Relaxed structures: TiN

In TiN, one Ti atom in 16 was replaced by Ce, Gd or Lu. All runs used one cell of 32 atoms, in which the atoms and the lattice relaxed.

TiN (Fm-3m), relaxed in PBEsol (our DFT code):
{"group": "Fm-3m", "cell": {"a": 4.204}, "sites": [["N", "4b", 0, 0, 0.5], ["Ti", "4a", 0, 0, 0]]}

Ce substituting for Ti in TiN (Fm-3m), 1 in 16, relaxed in PBEsol (our DFT code):
{"group": "Im-3m", "cell": {"a": 8.532}, "sites": [["Ce", "2a", 0, 0, 0], ["N", "8c", 0.25, 0.25, 0.25], ["N", "12d", 0, 0.25, 0.5], ["N", "12e", 0, 0, 0.2643], ["Ti", "6b", 0, 0, 0.5], ["Ti", "24h", 0, 0.2562, 0.2562]]}

Ce substituting for Ti in TiN (Fm-3m), 1 in 16, relaxed in r2SCAN (our DFT code):
{"group": "Im-3m", "cell": {"a": 8.592}, "sites": [["Ce", "2a", 0, 0, 0], ["N", "8c", 0.25, 0.25, 0.25], ["N", "12d", 0, 0.25, 0.5], ["N", "12e", 0, 0, 0.2645], ["Ti", "6b", 0, 0, 0.5], ["Ti", "24h", 0, 0.2569, 0.2569]]}

Gd substituting for Ti in TiN (Fm-3m), 1 in 16, spin-polarized, relaxed in PBEsol (our DFT code):
{"group": "Im-3m", "cell": {"a": 8.504}, "sites": [["Gd", "2a", 0, 0, 0], ["N", "8c", 0.25, 0.25, 0.25], ["N", "12d", 0, 0.25, 0.5], ["N", "12e", 0, 0, 0.2634], ["Ti", "6b", 0, 0, 0.5], ["Ti", "24h", 0, 0.2541, 0.2541]]}

Gd substituting for Ti in TiN (Fm-3m), 1 in 16, spin-polarized, relaxed in HSE06 (our DFT code):
{"group": "Im-3m", "cell": {"a": 8.524}, "sites": [["Gd", "2a", 0, 0, 0], ["N", "8c", 0.25, 0.25, 0.25], ["N", "12d", 0, 0.25, 0.5], ["N", "12e", 0, 0, 0.2646], ["Ti", "6b", 0, 0, 0.5], ["Ti", "24h", 0, 0.2564, 0.2564]]}

Lu substituting for Ti in TiN (Fm-3m), 1 in 16, relaxed in PBEsol (our DFT code):
{"group": "Im-3m", "cell": {"a": 8.471}, "sites": [["Lu", "2a", 0, 0, 0], ["N", "8c", 0.25, 0.25, 0.25], ["N", "12d", 0, 0.25, 0.5], ["N", "12e", 0, 0, 0.2588], ["Ti", "6b", 0, 0, 0.5], ["Ti", "24h", 0, 0.253, 0.253]]}

Lu substituting for Ti in TiN (Fm-3m), 1 in 16, relaxed in r2SCAN (our DFT code):
{"group": "Im-3m", "cell": {"a": 8.53}, "sites": [["Lu", "2a", 0, 0, 0], ["N", "8c", 0.25, 0.25, 0.25], ["N", "12d", 0, 0.25, 0.5], ["N", "12e", 0, 0, 0.2588], ["Ti", "6b", 0, 0, 0.5], ["Ti", "24h", 0, 0.2536, 0.2536]]}

Lu substituting for Ti in TiN (Fm-3m), 1 in 16, relaxed in HSE06 (our DFT code):
{"group": "Im-3m", "cell": {"a": 8.488}, "sites": [["Lu", "2a", 0, 0, 0], ["N", "8c", 0.25, 0.25, 0.25], ["N", "12d", 0, 0.25, 0.5], ["N", "12e", 0, 0, 0.2599], ["Ti", "6b", 0, 0, 0.5], ["Ti", "24h", 0, 0.2555, 0.2555]]}

Lu substituting for Ti in TiN (Fm-3m), 1 in 16, relaxed in optB88-vdW (CP2K):
{"group": "Im-3m", "cell": {"a": 8.557}, "sites": [["Lu", "2a", 0, 0, 0], ["N", "8c", 0.25, 0.25, 0.25], ["N", "12d", 0, 0.25, 0.5], ["N", "12e", 0, 0, 0.259], ["Ti", "6b", 0, 0, 0.5], ["Ti", "24h", 0, 0.2534, 0.2534]]}
